Relaxed structures: Ti3AlN

A uniaxial stress strained Ti3AlN along [001]. Positive strain is tensile. The atoms and the rest of the lattice relaxed, so that the only stress is the imposed one.

Ti3AlN (Pm-3m), unstable to distortion according to a learned potential, relaxed in r2SCAN (VASP):
{"group": "Pm-3m", "cell": {"a": 4.117}, "sites": [["Al", "1a", 0, 0, 0], ["N", "1b", 0.5, 0.5, 0.5], ["Ti", "3c", 0, 0.5, 0.5]]}

Ti3AlN (Pm-3m), unstable to distortion according to a learned potential, relaxed in BLYP (VASP):
{"group": "Pm-3m", "cell": {"a": 4.171}, "sites": [["Al", "1a", 0, 0, 0], ["N", "1b", 0.5, 0.5, 0.5], ["Ti", "3c", 0, 0.5, 0.5]]}

Ti3AlN (Pm-3m), unstable to distortion according to a learned potential, relaxed in r2SCAN-L (VASP):
{"group": "Pm-3m", "cell": {"a": 4.113}, "sites": [["Al", "1a", 0, 0, 0], ["N", "1b", 0.5, 0.5, 0.5], ["Ti", "3c", 0, 0.5, 0.5]]}

Ti3AlN (Pm-3m), +1.2% uniaxial strain along [001], relaxed in r2SCAN (VASP):
{"group": "P4/mmm", "cell": {"a": 4.09, "c": 4.166}, "sites": [["Al", "1a", 0, 0, 0], ["N", "1d", 0.5, 0.5, 0.5], ["Ti", "1c", 0.5, 0.5, 0], ["Ti", "2e", 0, 0.5, 0.5]]}

Ti3AlN (Pm-3m), +1.2% uniaxial strain along [001], relaxed in PBEsol (ABINIT):
{"group": "P4/mmm", "cell": {"a": 4.063, "c": 4.135}, "sites": [["Al", "1a", 0, 0, 0], ["N", "1d", 0.5, 0.5, 0.5], ["Ti", "1c", 0.5, 0.5, 0], ["Ti", "2e", 0, 0.5, 0.5]]}

Ti3AlN (Pm-3m), +1.2% uniaxial strain along [001], relaxed in BLYP (VASP):
{"group": "P4/mmm", "cell": {"a": 4.145, "c": 4.221}, "sites": [["Al", "1a", 0, 0, 0], ["N", "1d", 0.5, 0.5, 0.5], ["Ti", "1c", 0.5, 0.5, 0], ["Ti", "2e", 0, 0.5, 0.5]]}

Ti3AlN (Pm-3m), +1.2% uniaxial strain along [001], relaxed in r2SCAN-L (VASP):
{"group": "P4/mmm", "cell": {"a": 4.087, "c": 4.162}, "sites": [["Al", "1a", 0, 0, 0], ["N", "1d", 0.5, 0.5, 0.5], ["Ti", "1c", 0.5, 0.5, 0], ["Ti", "2e", 0, 0.5, 0.5]]}

Ti3AlN (Pm-3m), +2.4% uniaxial strain along [001], relaxed in r2SCAN (VASP):
{"group": "P4/mmm", "cell": {"a": 4.072, "c": 4.215}, "sites": [["Al", "1a", 0, 0, 0], ["N", "1d", 0.5, 0.5, 0.5], ["Ti", "1c", 0.5, 0.5, 0], ["Ti", "2e", 0, 0.5, 0.5]]}

Ti3AlN (Pm-3m), +2.4% uniaxial strain along [001], relaxed in PBEsol (ABINIT):
{"group": "P4/mmm", "cell": {"a": 4.049, "c": 4.184}, "sites": [["Al", "1a", 0, 0, 0], ["N", "1d", 0.5, 0.5, 0.5], ["Ti", "1c", 0.5, 0.5, 0], ["Ti", "2e", 0, 0.5, 0.5]]}

Ti3AlN (Pm-3m), +2.4% uniaxial strain along [001], relaxed in BLYP (VASP):
{"group": "P4/mmm", "cell": {"a": 4.125, "c": 4.271}, "sites": [["Al", "1a", 0, 0, 0], ["N", "1d", 0.5, 0.5, 0.5], ["Ti", "1c", 0.5, 0.5, 0], ["Ti", "2e", 0, 0.5, 0.5]]}

Ti3AlN (Pm-3m), +2.4% uniaxial strain along [001], relaxed in r2SCAN-L (VASP):
{"group": "P4/mmm", "cell": {"a": 4.07, "c": 4.212}, "sites": [["Al", "1a", 0, 0, 0], ["N", "1d", 0.5, 0.5, 0.5], ["Ti", "1c", 0.5, 0.5, 0], ["Ti", "2e", 0, 0.5, 0.5]]}

Ti3AlN (Pm-3m), +3.6% uniaxial strain along [001], relaxed in r2SCAN (VASP):
{"group": "P4/mmm", "cell": {"a": 4.054, "c": 4.265}, "sites": [["Al", "1a", 0, 0, 0], ["N", "1d", 0.5, 0.5, 0.5], ["Ti", "1c", 0.5, 0.5, 0], ["Ti", "2e", 0, 0.5, 0.5]]}

Ti3AlN (Pm-3m), +3.6% uniaxial strain along [001], relaxed in PBEsol (ABINIT):
{"group": "P4/mmm", "cell": {"a": 4.033, "c": 4.233}, "sites": [["Al", "1a", 0, 0, 0], ["N", "1d", 0.5, 0.5, 0.5], ["Ti", "1c", 0.5, 0.5, 0], ["Ti", "2e", 0, 0.5, 0.5]]}

Ti3AlN (Pm-3m), +3.6% uniaxial strain along [001], relaxed in BLYP (VASP):
{"group": "P4/mmm", "cell": {"a": 4.11, "c": 4.321}, "sites": [["Al", "1a", 0, 0, 0], ["N", "1d", 0.5, 0.5, 0.5], ["Ti", "1c", 0.5, 0.5, 0], ["Ti", "2e", 0, 0.5, 0.5]]}

Ti3AlN (Pm-3m), +3.6% uniaxial strain along [001], relaxed in r2SCAN-L (VASP):
{"group": "P4/mmm", "cell": {"a": 4.052, "c": 4.261}, "sites": [["Al", "1a", 0, 0, 0], ["N", "1d", 0.5, 0.5, 0.5], ["Ti", "1c", 0.5, 0.5, 0], ["Ti", "2e", 0, 0.5, 0.5]]}

Ti3AlN (Pm-3m), +3.6% uniaxial strain along [001], other dimensions held, relaxed in r2SCAN (VASP):
{"group": "P4/mmm", "cell": {"a": 4.117, "c": 4.265}, "sites": [["Al", "1a", 0, 0, 0], ["N", "1d", 0.5, 0.5, 0.5], ["Ti", "1c", 0.5, 0.5, 0], ["Ti", "2e", 0, 0.5, 0.5]]}

Ti3AlN (Pm-3m), +3.6% uniaxial strain along [001], other dimensions held, relaxed in PBEsol (ABINIT):
{"group": "P4/mmm", "cell": {"a": 4.086, "c": 4.233}, "sites": [["Al", "1a", 0, 0, 0], ["N", "1d", 0.5, 0.5, 0.5], ["Ti", "1c", 0.5, 0.5, 0], ["Ti", "2e", 0, 0.5, 0.5]]}

Ti3AlN (Pm-3m), +3.6% uniaxial strain along [001], other dimensions held, relaxed in BLYP (VASP):
{"group": "P4/mmm", "cell": {"a": 4.171, "c": 4.321}, "sites": [["Al", "1a", 0, 0, 0], ["N", "1d", 0.5, 0.5, 0.5], ["Ti", "1c", 0.5, 0.5, 0], ["Ti", "2e", 0, 0.5, 0.5]]}

Ti3AlN (Pm-3m), +3.6% uniaxial strain along [001], other dimensions held, relaxed in r2SCAN-L (VASP):
{"group": "P4/mmm", "cell": {"a": 4.113, "c": 4.261}, "sites": [["Al", "1a", 0, 0, 0], ["N", "1d", 0.5, 0.5, 0.5], ["Ti", "1c", 0.5, 0.5, 0], ["Ti", "2e", 0, 0.5, 0.5]]}
